Trigonal NbMo3S4Se2Te2 from first principles

NbMo3S4Se2Te2 was derived from WMo3S4Se2Te2 (P3m1) by replacing W by Nb.

The geometry is from rVV10 (our DFT code, 420 eV cutoff) under symmetry constraints. Values from the hybrid HSE06+D3(BJ) (our DFT code) and r2SCAN+D3(BJ) (our DFT code) follow a separate relaxation.

Computing times, on virtual CPUs of a shared Intel Xeon server
Method | k-points | One run
rVV10 (our DFT code) | 12×12×1 | 81 s on 1 CPU
TASK (VASP) | 12×12×1 | not given
r2SCAN+D3(BJ) (our DFT code) | 12×12×1 | 68 s on 1 CPU
HSE06+D3(BJ) (our DFT code) | 11×11×1 | 2.4 min on 6 CPUs
One run is the wall time to compute the 12-atom cell from scratch, at fixed geometry with those k-points, plus any analysis of its bands, orbitals and charges, which differs between methods.

The formation energy's elemental references include the S8 molecule. HSE06+D3(BJ) (our DFT code): In tests on layered crystals, this functional made a layer's own lattice about 1% too small, and put the layers about 3% too close. HSE06+D3(BJ) tends to make a metal's bands too wide and its moments too large, so a GGA is often nearer to measurement. The density of states is a broadened average over interpolated bands, and can be 20% or more from the value at the Fermi level itself. The geometry comes from the rVV10 functional, which tends to make lattice constants too large, by up to about 3%.

The crystal is trigonal, P3m1 (No. 156), with a = 3.374 Å, c = 25.976 Å. Its sites are S 1b (1/3, 2/3, 0.0625), 1b (1/3, 2/3, 0.4284), 1b (1/3, 2/3, 0.5461), 1b (1/3, 2/3, 0.9413); Se 1a (0, 0, 0.1804), 1a (0, 0, 0.3097); Mo 1a (0, 0, 0.4873), 1b (1/3, 2/3, 0.2451), 1b (1/3, 2/3, 0.7453); Te 1a (0, 0, 0.6714), 1a (0, 0, 0.8196); Nb 1a (0, 0, 0.0020).

Formation energy (eV/atom): rVV10 gives −0.695, HSE06+D3(BJ) gives −0.831, r2SCAN+D3(BJ) gives −0.815
Volume per atom (Å³): rVV10 gives 21.34, HSE06+D3(BJ) gives 18.91, r2SCAN+D3(BJ) gives 20.53
Bulk modulus (GPa): rVV10 gives 50, r2SCAN+D3(BJ) gives 52
Density of states within 0.4 eV of E_F (states/eV per atom): rVV10 gives 0.39, HSE06+D3(BJ) gives 0.25, r2SCAN+D3(BJ) gives 0.34

It has no band gap in rVV10, and the states at the Fermi level are mainly Nb d and Mo d. It has none in HSE06+D3(BJ) either.

At 0 K, rVV10 finds no imaginary vibration at the zone centre.